Crystal record: La4AgMnO8 (Cmmm)

The starting structure is that of LiLa4CoO8 (Cmmm), with Co replaced by Mn, and Li replaced by Ag.

Method
VASP relaxed the atoms and the lattice in PBE+U, with PBE PAW potentials (O, Mn_pv, Ag, La), a 520 eV cutoff, Gaussian smearing of 0.05 eV, U = 3.9 eV on Mn d and 4×3×3 k-points along the computed cell's own vectors. r2SCAN was run once at that geometry, with no U, from the same starting spins. The spins are collinear and spin–orbit coupling is left out, so no moment has an orbital part. An atom's moment is the part within a sphere round it, so the atoms' moments needn't add up to the cell's. In a test, such moments on V to Ni lay typically 0.2 to 0.4 μB from measured ordered moments. In a test, a search of spin orders like the one below ended with antiparallel spins for three in four known antiferromagnets, and with parallel ones for seven in eight ferromagnets.

Computing times, on virtual CPUs of a shared server
Method | k-points | Work | Runs | Total CPU time
PBE+U (VASP) | 4×3×3 | 1 cell of 28 atoms, relaxed | 8 | 7.5 h
r2SCAN (VASP) | 4×3×3 | 1 cell of 28 atoms, fixed geometry | 1 | 3.1 h
A total includes any relaxation, mostly from another method's geometry, and further runs for band edges, spin states, other properties or references, whose cells and meshes can differ.

A machine-learned potential finds that the relaxed structure, once disturbed, distorts and gains about 77 meV per atom or more. The PBE+U formation energy is against the pure elements, each relaxed by the same method but with no U on Mn. It includes the fitted corrections of Wang et al. (2021) that the Materials Project uses: −0.687 eV for each O and −1.668 eV for each Mn. In a test on known compounds, such values lay typically 0.05 eV per atom from measured enthalpies, and over 0.18 in one case of ten. It doesn't show whether the crystal is stable against other compounds.

Results
Net spin moment of the 28-atom cell: PBE+U gives 0.00 μB, r2SCAN gives 0.00 μB
Formation energy: PBE+U gives −2.961 eV/atom
Volume: PBE+U gives 15.08 Å³ per atom

In PBE+U the state given has antiparallel spins that cancel, and a gap at the computed k-points. Its spins started with sizes of 5 μB on Mn. The cell was doubled to hold this order. The crystal was first relaxed from a start with parallel spins, and two other patterns of signs were then tried at that geometry. The lower lay 22 meV per atom of Mn below the first state, so it was relaxed in its turn and is the one given. The first had parallel spins, with a net moment of 8.00 μB for this cell. An order that wasn't tried may lie lower. The relaxation kept the symmetry of the atoms and their starting spins. Any distortions of under 0.02 Å were then averaged out.

Structure
The crystal is orthorhombic (Cmmm). Its 28-atom cell in POSCAR format:
La4AgMnO8
1.0
-2.8537 6.3815 0
-5.7074 0 -5.7953
-5.7074 0 5.7953
O Mn Ag La
16 2 2 8
Direct
0.6116 0.5971 0.0971
0.3884 0.4029 0.9029
0.3729 0.9068 0.9068
0.6271 0.5932 0.5932
0 0.5029 0.7324
0 0.7676 0.9971
0 0.4971 0.2676
0 0.2324 0.0029
0.6116 0.0971 0.5971
0.3884 0.9029 0.4029
0.3729 0.4068 0.4068
0.6271 0.0932 0.0932
0 0.0029 0.2324
0 0.2676 0.4971
0 0.9971 0.7676
0 0.7324 0.5029
0 0 0
0 0.5 0.5
0 0.5 0
0 0 0.5
0.2773 0.6807 0.6807
0.7227 0.8193 0.8193
0.7272 0.3182 0.8182
0.2728 0.6818 0.1818
0.2773 0.1807 0.1807
0.7227 0.3193 0.3193
0.7272 0.8182 0.3182
0.2728 0.1818 0.6818

Spin moments in μB, in the same order of atoms:
PBE+U: 0.00 0.00 0.04 −0.04 0.00 0.00 0.00 0.00 0.00 0.00 −0.04 0.04 0.00 0.00 0.00 0.00 3.86 −3.86 0.00 0.00 −0.01 0.01 0.00 0.00 0.01 −0.01 0.00 0.00
r2SCAN: 0.00 0.00 0.06 −0.06 −0.02 0.02 −0.02 0.02 0.00 0.00 −0.06 0.06 0.02 −0.02 0.02 −0.02 3.69 −3.69 0.00 0.00 −0.02 0.02 0.00 0.00 0.02 −0.02 0.00 0.00